Relaxed structures: Sn2SiGe3

In Sn2SiGe3, one Sn atom in 12 (next to 3 Ge and 1 Sn) was replaced by Al, In or Bi. All runs used one cell of 36 atoms, in which the atoms and the lattice relaxed.

Sn2SiGe3 (P3m1), relaxed in PBE:
{"group": "P3m1", "cell": {"a": 4.216, "c": 21.191}, "sites": [["Ge", "1a", 0, 0, 0.1521], ["Ge", "1a", 0, 0, 0.3399], ["Ge", "1c", "2/3", "1/3", 0.0024], ["Ge", "1c", "2/3", "1/3", 0.3028], ["Ge", "1c", "2/3", "1/3", 0.5141], ["Ge", "1c", "2/3", "1/3", 0.6318], ["Si", "1a", 0, 0, 0.0359], ["Si", "1c", "2/3", "1/3", 0.187], ["Sn", "1a", 0, 0, 0.4673], ["Sn", "1a", 0, 0, 0.6785], ["Sn", "1a", 0, 0, 0.813], ["Sn", "1c", "2/3", "1/3", 0.8753]]}

Al substituting for Sn (next to 3 Ge and 1 Sn) in Sn2SiGe3 (P3m1), 1 in 12, relaxed in PBE:
{"group": "P31m", "cell": {"a": 7.253, "c": 21.146}, "sites": [["Al", "1a", 0, 0, 0.3244], ["Ge", "1a", 0, 0, 0.6591], ["Ge", "1a", 0, 0, 0.8474], ["Ge", "2b", "1/3", "2/3", 0.6587], ["Ge", "2b", "1/3", "2/3", 0.8481], ["Ge", "3c", 0, 0.3174, 0.3654], ["Ge", "3c", 0, 0.3323, 0.999], ["Ge", "3c", 0, 0.3332, 0.4829], ["Ge", "3c", 0, 0.3335, 0.6969], ["Si", "1a", 0, 0, 0.9635], ["Si", "2b", "1/3", "2/3", 0.9645], ["Si", "3c", 0, 0.3337, 0.8128], ["Sn", "1a", 0, 0, 0.1959], ["Sn", "1a", 0, 0, 0.5319], ["Sn", "2b", "1/3", "2/3", 0.1882], ["Sn", "2b", "1/3", "2/3", 0.3236], ["Sn", "2b", "1/3", "2/3", 0.5314], ["Sn", "3c", 0, 0.3248, 0.126]]}

In substituting for Sn (next to 3 Ge and 1 Sn) in Sn2SiGe3 (P3m1), 1 in 12, relaxed in PBE:
{"group": "P31m", "cell": {"a": 7.285, "c": 21.228}, "sites": [["Ge", "1a", 0, 0, 0.6588], ["Ge", "1a", 0, 0, 0.8479], ["Ge", "2b", "1/3", "2/3", 0.6602], ["Ge", "2b", "1/3", "2/3", 0.8475], ["Ge", "3c", 0, 0.3307, 0.3679], ["Ge", "3c", 0, 0.3326, 0.6973], ["Ge", "3c", 0, 0.3342, 0.998], ["Ge", "3c", 0, 0.3357, 0.4849], ["In", "1a", 0, 0, 0.3216], ["Si", "1a", 0, 0, 0.9639], ["Si", "2b", "1/3", "2/3", 0.9634], ["Si", "3c", 0, 0.3331, 0.8129], ["Sn", "1a", 0, 0, 0.1887], ["Sn", "1a", 0, 0, 0.5315], ["Sn", "2b", "1/3", "2/3", 0.1878], ["Sn", "2b", "1/3", "2/3", 0.323], ["Sn", "2b", "1/3", "2/3", 0.5334], ["Sn", "3c", 0, 0.3311, 0.1246]]}

Bi substituting for Sn (next to 3 Ge and 1 Sn) in Sn2SiGe3 (P3m1), 1 in 12, relaxed in PBE:
{"group": "P31m", "cell": {"a": 7.294, "c": 21.44}, "sites": [["Bi", "1a", 0, 0, 0.3212], ["Ge", "1a", 0, 0, 0.6601], ["Ge", "1a", 0, 0, 0.848], ["Ge", "2b", "1/3", "2/3", 0.6619], ["Ge", "2b", "1/3", "2/3", 0.8467], ["Ge", "3c", 0, 0.3324, 0.6979], ["Ge", "3c", 0, 0.3364, 0.4891], ["Ge", "3c", 0, 0.3367, 0.9949], ["Ge", "3c", 0, 0.3448, 0.373], ["Si", "1a", 0, 0, 0.9634], ["Si", "2b", "1/3", "2/3", 0.961], ["Si", "3c", 0, 0.3327, 0.8125], ["Sn", "1a", 0, 0, 0.18], ["Sn", "1a", 0, 0, 0.5335], ["Sn", "2b", "1/3", "2/3", 0.187], ["Sn", "2b", "1/3", "2/3", 0.3214], ["Sn", "2b", "1/3", "2/3", 0.5364], ["Sn", "3c", 0, 0.3391, 0.1209]]}
